Relaxed structures: Ca2AuCuP2

In Ca2AuCuP2, every Au atom was replaced by Ag, In or Hg. Each began in the structure of Ca2AuCuP2, and the atoms and the lattice relaxed within its symmetry.

Ca2AuCuP2 (P-6m2), relaxed in PBEsol+D3 (GPAW):
{"group": "P-6m2", "cell": {"a": 4.108, "c": 7.666}, "sites": [["Au", "1d", "1/3", "2/3", 0.5], ["Ca", "2i", "2/3", "1/3", 0.2431], ["Cu", "1a", 0, 0, 0], ["P", "1b", 0, 0, 0.5], ["P", "1c", "1/3", "2/3", 0]]}

Ca2AuCuP2 (P-6m2), relaxed in vdW-DF2 (VASP):
{"group": "P-6m2", "cell": {"a": 4.304, "c": 8.044}, "sites": [["Au", "1d", "1/3", "2/3", 0.5], ["Ca", "2i", "2/3", "1/3", 0.2457], ["Cu", "1a", 0, 0, 0], ["P", "1b", 0, 0, 0.5], ["P", "1c", "1/3", "2/3", 0]]}

Ca2AuCuP2 (P-6m2), relaxed in LDA (SIESTA):
{"group": "P-6m2", "cell": {"a": 4.103, "c": 7.675}, "sites": [["Au", "1d", "1/3", "2/3", 0.5], ["Ca", "2i", "2/3", "1/3", 0.2444], ["Cu", "1a", 0, 0, 0], ["P", "1b", 0, 0, 0.5], ["P", "1c", "1/3", "2/3", 0]]}

Ca2AgCuP2 (P-6m2), relaxed in PBEsol (our DFT code):
{"group": "P-6m2", "cell": {"a": 4.143, "c": 7.711}, "sites": [["Ag", "1d", "1/3", "2/3", 0.5], ["Ca", "2i", "2/3", "1/3", 0.2458], ["Cu", "1a", 0, 0, 0], ["P", "1b", 0, 0, 0.5], ["P", "1c", "1/3", "2/3", 0]]}

Ca2AgCuP2 (P-6m2), relaxed in PBEsol+D3 (GPAW):
{"group": "P-6m2", "cell": {"a": 4.127, "c": 7.562}, "sites": [["Ag", "1d", "1/3", "2/3", 0.5], ["Ca", "2i", "2/3", "1/3", 0.2444], ["Cu", "1a", 0, 0, 0], ["P", "1b", 0, 0, 0.5], ["P", "1c", "1/3", "2/3", 0]]}

Ca2AgCuP2 (P-6m2), relaxed in vdW-DF2 (VASP):
{"group": "P-6m2", "cell": {"a": 4.316, "c": 7.959}, "sites": [["Ag", "1d", "1/3", "2/3", 0.5], ["Ca", "2i", "2/3", "1/3", 0.2464], ["Cu", "1a", 0, 0, 0], ["P", "1b", 0, 0, 0.5], ["P", "1c", "1/3", "2/3", 0]]}

Ca2AgCuP2 (P-6m2), relaxed in HSE06 (our DFT code):
{"group": "P-6m2", "cell": {"a": 4.21, "c": 7.775}, "sites": [["Ag", "1d", "1/3", "2/3", 0.5], ["Ca", "2i", "2/3", "1/3", 0.2466], ["Cu", "1a", 0, 0, 0], ["P", "1b", 0, 0, 0.5], ["P", "1c", "1/3", "2/3", 0]]}

Ca2AgCuP2 (P-6m2), relaxed in LDA (SIESTA):
{"group": "P-6m2", "cell": {"a": 4.123, "c": 7.562}, "sites": [["Ag", "1d", "1/3", "2/3", 0.5], ["Ca", "2i", "2/3", "1/3", 0.2457], ["Cu", "1a", 0, 0, 0], ["P", "1b", 0, 0, 0.5], ["P", "1c", "1/3", "2/3", 0]]}

Ca2InCuP2 (P-6m2), unstable to distortion according to a learned potential, relaxed in PBEsol (our DFT code):
{"group": "P-6m2", "cell": {"a": 4.212, "c": 8.144}, "sites": [["Ca", "2i", "2/3", "1/3", 0.2278], ["Cu", "1a", 0, 0, 0], ["In", "1d", "1/3", "2/3", 0.5], ["P", "1b", 0, 0, 0.5], ["P", "1c", "1/3", "2/3", 0]]}

Ca2InCuP2 (P-6m2), unstable to distortion according to a learned potential, relaxed in PBEsol+D3 (GPAW):
{"group": "P-6m2", "cell": {"a": 4.203, "c": 7.914}, "sites": [["Ca", "2i", "2/3", "1/3", 0.229], ["Cu", "1a", 0, 0, 0], ["In", "1d", "1/3", "2/3", 0.5], ["P", "1b", 0, 0, 0.5], ["P", "1c", "1/3", "2/3", 0]]}

Ca2InCuP2 (P-6m2), unstable to distortion according to a learned potential, relaxed in vdW-DF2 (VASP) (doubtful: it relaxed to a cell whose proportions differ from the given one's by over 8%):
{"group": "P-6m2", "cell": {"a": 4.507, "c": 8.055}, "sites": [["Ca", "2i", "2/3", "1/3", 0.2331], ["Cu", "1a", 0, 0, 0], ["In", "1d", "1/3", "2/3", 0.5], ["P", "1b", 0, 0, 0.5], ["P", "1c", "1/3", "2/3", 0]]}

Ca2InCuP2 (P-6m2), unstable to distortion according to a learned potential, relaxed in r2SCAN+SOC (our DFT code):
{"group": "P-6m2", "cell": {"a": 4.225, "c": 8.381}, "sites": [["Ca", "2i", "2/3", "1/3", 0.2268], ["Cu", "1a", 0, 0, 0], ["In", "1d", "1/3", "2/3", 0.5], ["P", "1b", 0, 0, 0.5], ["P", "1c", "1/3", "2/3", 0]]}

Ca2InCuP2 (P-6m2), unstable to distortion according to a learned potential, relaxed in HSE06 (our DFT code):
{"group": "P-6m2", "cell": {"a": 4.242, "c": 8.45}, "sites": [["Ca", "2i", "2/3", "1/3", 0.226], ["Cu", "1a", 0, 0, 0], ["In", "1d", "1/3", "2/3", 0.5], ["P", "1b", 0, 0, 0.5], ["P", "1c", "1/3", "2/3", 0]]}

Ca2InCuP2 (P-6m2), unstable to distortion according to a learned potential, relaxed in LDA (SIESTA):
{"group": "P-6m2", "cell": {"a": 4.201, "c": 7.901}, "sites": [["Ca", "2i", "2/3", "1/3", 0.2292], ["Cu", "1a", 0, 0, 0], ["In", "1d", "1/3", "2/3", 0.5], ["P", "1b", 0, 0, 0.5], ["P", "1c", "1/3", "2/3", 0]]}

Ca2HgCuP2 (P-6m2), unstable to distortion according to a learned potential, relaxed in PBEsol (our DFT code):
{"group": "P-6m2", "cell": {"a": 4.141, "c": 8.182}, "sites": [["Ca", "2i", "2/3", "1/3", 0.2291], ["Cu", "1a", 0, 0, 0], ["Hg", "1d", "1/3", "2/3", 0.5], ["P", "1b", 0, 0, 0.5], ["P", "1c", "1/3", "2/3", 0]]}

Ca2HgCuP2 (P-6m2), unstable to distortion according to a learned potential, relaxed in PBEsol+D3 (GPAW):
{"group": "P-6m2", "cell": {"a": 4.14, "c": 7.939}, "sites": [["Ca", "2i", "2/3", "1/3", 0.23], ["Cu", "1a", 0, 0, 0], ["Hg", "1d", "1/3", "2/3", 0.5], ["P", "1b", 0, 0, 0.5], ["P", "1c", "1/3", "2/3", 0]]}

Ca2HgCuP2 (P-6m2), unstable to distortion according to a learned potential, relaxed in vdW-DF2 (VASP) (doubtful: it relaxed to a cell whose proportions differ from the given one's by over 8%):
{"group": "P-6m2", "cell": {"a": 4.517, "c": 7.791}, "sites": [["Ca", "2i", "2/3", "1/3", 0.236], ["Cu", "1a", 0, 0, 0], ["Hg", "1d", "1/3", "2/3", 0.5], ["P", "1b", 0, 0, 0.5], ["P", "1c", "1/3", "2/3", 0]]}

Ca2HgCuP2 (P-6m2), unstable to distortion according to a learned potential, relaxed in r2SCAN+SOC (our DFT code):
{"group": "P-6m2", "cell": {"a": 4.146, "c": 8.361}, "sites": [["Ca", "2i", "2/3", "1/3", 0.2295], ["Cu", "1a", 0, 0, 0], ["Hg", "1d", "1/3", "2/3", 0.5], ["P", "1b", 0, 0, 0.5], ["P", "1c", "1/3", "2/3", 0]]}

Ca2HgCuP2 (P-6m2), unstable to distortion according to a learned potential, relaxed in HSE06 (our DFT code):
{"group": "P-6m2", "cell": {"a": 4.173, "c": 8.391}, "sites": [["Ca", "2i", "2/3", "1/3", 0.2287], ["Cu", "1a", 0, 0, 0], ["Hg", "1d", "1/3", "2/3", 0.5], ["P", "1b", 0, 0, 0.5], ["P", "1c", "1/3", "2/3", 0]]}

Ca2HgCuP2 (P-6m2), unstable to distortion according to a learned potential, relaxed in LDA (SIESTA):
{"group": "P-6m2", "cell": {"a": 4.122, "c": 7.963}, "sites": [["Ca", "2i", "2/3", "1/3", 0.2302], ["Cu", "1a", 0, 0, 0], ["Hg", "1d", "1/3", "2/3", 0.5], ["P", "1b", 0, 0, 0.5], ["P", "1c", "1/3", "2/3", 0]]}

Ca2InCuP2 (P-6m2), held on the lattice of Ca2AuCuP2, relaxed in r2SCAN (our DFT code):
{"group": "P-6m2", "cell": {"a": 4.15, "c": 7.919}, "sites": [["Ca", "2i", "2/3", "1/3", 0.2291], ["Cu", "1a", 0, 0, 0], ["In", "1d", "1/3", "2/3", 0.5], ["P", "1b", 0, 0, 0.5], ["P", "1c", "1/3", "2/3", 0]]}

Ca2InCuP2 (P-6m2), held on the lattice of Ca2AuCuP2, relaxed in PBEsol (our DFT code):
{"group": "P-6m2", "cell": {"a": 4.118, "c": 7.835}, "sites": [["Ca", "2i", "2/3", "1/3", 0.2292], ["Cu", "1a", 0, 0, 0], ["In", "1d", "1/3", "2/3", 0.5], ["P", "1b", 0, 0, 0.5], ["P", "1c", "1/3", "2/3", 0]]}

Ca2InCuP2 (P-6m2), held on the lattice of Ca2AuCuP2, relaxed in PBEsol+D3 (GPAW):
{"group": "P-6m2", "cell": {"a": 4.108, "c": 7.666}, "sites": [["Ca", "2i", "2/3", "1/3", 0.2299], ["Cu", "1a", 0, 0, 0], ["In", "1d", "1/3", "2/3", 0.5], ["P", "1b", 0, 0, 0.5], ["P", "1c", "1/3", "2/3", 0]]}

Ca2InCuP2 (P-6m2), held on the lattice of Ca2AuCuP2, relaxed in vdW-DF2 (VASP):
{"group": "P-6m2", "cell": {"a": 4.304, "c": 8.044}, "sites": [["Ca", "2i", "2/3", "1/3", 0.23], ["Cu", "1a", 0, 0, 0], ["In", "1d", "1/3", "2/3", 0.5], ["P", "1b", 0, 0, 0.5], ["P", "1c", "1/3", "2/3", 0]]}

Ca2InCuP2 (P-6m2), held on the lattice of Ca2AuCuP2, relaxed in r2SCAN+SOC (our DFT code):
{"group": "P-6m2", "cell": {"a": 4.141, "c": 7.931}, "sites": [["Ca", "2i", "2/3", "1/3", 0.2289], ["Cu", "1a", 0, 0, 0], ["In", "1d", "1/3", "2/3", 0.5], ["P", "1b", 0, 0, 0.5], ["P", "1c", "1/3", "2/3", 0]]}

Ca2InCuP2 (P-6m2), held on the lattice of Ca2AuCuP2, relaxed in HSE06 (our DFT code):
{"group": "P-6m2", "cell": {"a": 4.178, "c": 7.878}, "sites": [["Ca", "2i", "2/3", "1/3", 0.2285], ["Cu", "1a", 0, 0, 0], ["In", "1d", "1/3", "2/3", 0.5], ["P", "1b", 0, 0, 0.5], ["P", "1c", "1/3", "2/3", 0]]}

Ca2InCuP2 (P-6m2), held on the lattice of Ca2AuCuP2, relaxed in LDA (SIESTA):
{"group": "P-6m2", "cell": {"a": 4.103, "c": 7.675}, "sites": [["Ca", "2i", "2/3", "1/3", 0.23], ["Cu", "1a", 0, 0, 0], ["In", "1d", "1/3", "2/3", 0.5], ["P", "1b", 0, 0, 0.5], ["P", "1c", "1/3", "2/3", 0]]}
